Trigonal Sn7S6Se from first principles

This crystal was modelled from Pb7S6Se (R-3; itself made from PbS by substitution) by replacing Pb by Sn.

How was it computed?
r2SCAN: meta-GGA DFT (VASP), gave the structure
PBEsol: plane-wave DFT (VASP), relaxed for itself
PET-MAD-S 1.6: machine-learned potential, relaxed for itself

Computing times, on virtual CPUs of a shared Intel Xeon server
Method | k-points | One run
r2SCAN (VASP) | 4×4×4 | not given
r2SCAN (GPAW) | 4×4×4 | 11 min on 8 CPUs
PBEsol (VASP) | 4×4×4 | not given
mBEEF (VASP) | 4×4×4 | not given
HSE06 (VASP) | 2×2×2 | not given
PET-MAD-S 1.6 | n/a | under 1 s on 1 CPU
One run is the wall time to compute the 14-atom cell from scratch, at fixed geometry with those k-points, plus any analysis of its bands, orbitals and charges, which differs between methods.

The formation energy's elemental references include the S8 molecule.

Where are the atoms?
The crystal is trigonal (R-3). Its primitive cell in fractional coordinates:
a, b, c = 7.148, 7.148, 7.148 Å; α, β, γ = 99.49°, 99.49°, 99.49°
S 0.0647 0.6431 0.7814
S 0.6431 0.7814 0.0647
S 0.2186 0.9353 0.3569
S 0.7814 0.0647 0.6431
S 0.3569 0.2186 0.9353
S 0.9353 0.3569 0.2186
Se 0.5 0.5 0.5
Sn 0.8661 0.7177 0.4318
Sn 0.4318 0.8661 0.7177
Sn 0 0 0
Sn 0.5682 0.1339 0.2823
Sn 0.1339 0.2823 0.5682
Sn 0.7177 0.4318 0.8661
Sn 0.2823 0.5682 0.1339

What is known of its stability?
At 0 K, PET-MAD-S 1.6 finds it unstable, with imaginary vibration at the zone centre (down to 53i cm⁻¹).

What does the calculation predict?
Property | r2SCAN | PBEsol | PET-MAD-S 1.6
Formation energy (eV/atom) | −0.397 | −0.455 | −0.422
Volume per atom (Å³) | 24.88 | 24.02 | 25.25
Bulk modulus (GPa) | n/a | n/a | 32

It has no band gap in r2SCAN.